Relaxed structures: AgNO3

In AgNO3, every N atom was replaced by P or As. Each began in the structure of AgNO3, and the atoms and the lattice relaxed within its symmetry.

AgNO3 (R3m), unstable to distortion according to a learned potential, relaxed in WC (Quantum ESPRESSO):
{"group": "R3m", "cell": {"a": 5.052, "c": 8.213}, "sites": [["Ag", "3a", 0, 0, 0.9973], ["N", "3a", 0, 0, 0.5741], ["O", "9b", 0.189, 0.3779, 0.2433]]}

AgNO3 (R3m), unstable to distortion according to a learned potential, relaxed in rSCAN (GPAW):
{"group": "R3m", "cell": {"a": 5.079, "c": 8.127}, "sites": [["Ag", "3a", 0, 0, 0.9952], ["N", "3a", 0, 0, 0.5748], ["O", "9b", 0.191, 0.382, 0.2438]]}

AgPO3 (R3m), unstable to distortion according to a learned potential, relaxed in r2SCAN (VASP) (doubtful):
{"group": "R3m", "cell": {"a": 5.496, "c": 7.872}, "sites": [["Ag", "3a", 0, 0, 0.0122], ["O", "9b", 0.1778, 0.3557, 0.2406], ["P", "3a", 0, 0, 0.5675]]}

AgPO3 (R3m), unstable to distortion according to a learned potential, relaxed in PBE (VASP):
{"group": "R3m", "cell": {"a": 5.689, "c": 8.579}, "sites": [["Ag", "3a", 0, 0, 0.042], ["O", "9b", 0.1815, 0.3629, 0.2328], ["P", "3a", 0, 0, 0.5609]]}

AgPO3 (R3m), unstable to distortion according to a learned potential, relaxed in WC (Quantum ESPRESSO):
{"group": "R3m", "cell": {"a": 5.468, "c": 7.81}, "sites": [["Ag", "3a", 0, 0, 0.0112], ["O", "9b", 0.1753, 0.3506, 0.2409], ["P", "3a", 0, 0, 0.5676]]}

AgPO3 (R3m), unstable to distortion according to a learned potential, relaxed in rSCAN (GPAW):
{"group": "R3m", "cell": {"a": 5.497, "c": 7.9}, "sites": [["Ag", "3a", 0, 0, 0.0115], ["O", "9b", 0.1769, 0.3539, 0.2408], ["P", "3a", 0, 0, 0.5674]]}

AgAsO3 (R3m), unstable to distortion according to a learned potential, relaxed in r2SCAN (VASP) (doubtful):
{"group": "R3m", "cell": {"a": 5.683, "c": 7.677}, "sites": [["Ag", "3a", 0, 0, 0.0096], ["As", "3a", 0, 0, 0.5559], ["O", "9b", 0.0004, 0.5002, 0.912]]}

AgAsO3 (R3m), unstable to distortion according to a learned potential, relaxed in PBE (VASP):
{"group": "R3m", "cell": {"a": 5.893, "c": 8.386}, "sites": [["Ag", "3a", 0, 0, 0.04], ["As", "3a", 0, 0, 0.5532], ["O", "9b", 0.1699, 0.3399, 0.2361]]}

AgAsO3 (R3m), unstable to distortion according to a learned potential, relaxed in WC (Quantum ESPRESSO):
{"group": "R3m", "cell": {"a": 5.65, "c": 7.501}, "sites": [["Ag", "3a", 0, 0, 0.0058], ["As", "3a", 0, 0, 0.5529], ["O", "9b", 0.0072, 0.5036, 0.9142]]}

AgAsO3 (R3m), unstable to distortion according to a learned potential, relaxed in rSCAN (GPAW):
{"group": "R3m", "cell": {"a": 5.68, "c": 7.707}, "sites": [["Ag", "3a", 0, 0, 0.0094], ["As", "3a", 0, 0, 0.5566], ["O", "9b", 0.001, 0.5005, 0.9118]]}
